Crystal record: V5SeS3 (Cm)

This crystal was modelled from V5Se4 (I4/m) by replacing 75% of the Se by S in an ordered pattern.

Structure relaxed by r2SCAN in our DFT code. Also run on that structure: the hybrid HSE06 (our DFT code). Relaxed separately: PBEsol (our DFT code).

Computing times, on virtual CPUs of a shared AMD EPYC server
Method | k-points | One run
r2SCAN (our DFT code) | 10×10×10 | 2.5 min on 2 CPUs
r2SCAN (VASP) | 10×10×10 | not given
PBEsol (our DFT code) | 10×10×10 | 3.2 min on 1 CPU
HISS (our DFT code) | 10×10×10 | 2.6 min on 16 CPUs
HSE06 (our DFT code) | 10×10×10 | 1.8 min on 16 CPUs
RPA@r2SCAN (VASP) | n/a | not given
One run is the wall time to compute the 9-atom cell from scratch, at fixed geometry with those k-points, plus any analysis of its bands, orbitals and charges, which differs between methods. The RPA's time for a cell covers about twenty starts of its program, on the primitive cell and several k-meshes, which count as one run.

The formation energy's elemental references include the S8 molecule. HSE06 tends to make a metal's bands too wide and its moments too large, so a GGA is often nearer to measurement. The density of states is a broadened average over interpolated bands, and can be 20% or more from the value at the Fermi level itself.

Property | Method and value
Formation energy (eV/atom) | r2SCAN gives −0.976, PBEsol gives −0.972
Volume per atom (Å³) | r2SCAN gives 14.47, PBEsol gives 13.98
Density of states within 0.4 eV of E_F (states/eV per atom) | r2SCAN gives 0.62, HSE06 gives 0.42, PBEsol gives 0.64

It has no band gap in r2SCAN, and the states at the Fermi level are mainly V d. It has none in HISS or HSE06 either.

At 0 K, the machine-learned potential MACE-MPA-0 finds no imaginary vibration in a supercell of 18 atoms. Its r2SCAN energy of mixing from V5Se4 and V5S4 in the I4/m structure is +4 meV/atom. The RPA's numerical error is about 5 meV per atom in a crystal with a clear gap and 15 in one without, or at times three times that, so it doesn't resolve smaller differences. In RPA@r2SCAN (VASP), at the r2SCAN geometry, this crystal's formation energy from the elements is −0.979 eV/atom, and its energy of mixing from V5Se4 and V5S4 in the I4/m structure is 7.7 meV/atom.

data_V5SeS3
_symmetry_space_group_name_H-M 'Cm'
_symmetry_Int_Tables_number 8
_cell_length_a 12.675
_cell_length_b 3.205
_cell_length_c 8.902
_cell_angle_alpha 90
_cell_angle_beta 133.95
_cell_angle_gamma 90
loop_
_atom_site_label
_atom_site_fract_x
_atom_site_fract_y
_atom_site_fract_z
V1 0.0006 0 0.9997
V2 0.7021 0 0.3202
V3 0.3101 0 0.6908
V4 0.3748 0 0.0721
V5 0.6173 0 0.9152
S1 0.9362 0 0.6603
Se1 0.0612 0 0.3464
S2 0.2643 0 0.1976
S3 0.7332 0 0.7977